Cubic Zn3O4 from first principles

Zn3O4 was derived from Co3O4 (Fd-3m) by replacing Co by Ni, then replacing Ni by Zn.

PBEsol: plane-wave DFT (VASP), gave the structure
PET-MAD-S 1.6: machine-learned potential, relaxed for itself

Computing times, on virtual CPUs of a shared server
Method | k-points | One run
PBEsol (VASP) | 7×7×7 | not given
r2SCAN (GPAW) | 7×7×7 | 20 min on 8 CPUs
PET-MAD-S 1.6 | n/a | under 1 s on 1 CPU
One run is the wall time to compute the 14-atom cell from scratch, at fixed geometry with those k-points, plus any analysis of its bands, orbitals and charges, which differs between methods.

The density of states is a broadened average over interpolated bands, and can be 20% or more from the value at the Fermi level itself.

Property | PBEsol | PET-MAD-S 1.6
Formation energy (eV/atom) | −1.067 | n/a
Volume per atom (Å³) | 10.61 | 10.54
Bulk modulus (GPa) | n/a | 153
Density of states within 0.4 eV of E_F (states/eV per atom) | 0.81 | n/a
Shear modulus (GPa) | n/a | 27
Highest phonon at Γ (cm⁻¹) | n/a | 610

It has no band gap in PBEsol, and the states at the Fermi level are mainly O p and Zn d. Local-orbital PBEsol in the program SIESTA disagrees on the shear modulus, giving 46 GPa.

At 0 K, local-orbital PBEsol in the program SIESTA finds no imaginary vibration at the zone centre.

The crystal is cubic (Fd-3m). Its primitive cell in fractional coordinates:
a, b, c = 5.944, 5.944, 5.944 Å; α, β, γ = 60°, 60°, 60°
O 0.8667 0.8667 0.8667
O 0.85 0.3833 0.3833
O 0.3833 0.3833 0.85
O 0.3833 0.85 0.3833
O 0.8667 0.8667 0.4
O 0.8667 0.4 0.8667
O 0.3833 0.3833 0.3833
O 0.4 0.8667 0.8667
Zn 0.625 0.625 0.125
Zn 0.625 0.125 0.625
Zn 0.125 0.625 0.625
Zn 0.625 0.625 0.625
Zn 0.25 0.25 0.25
Zn 0 0 0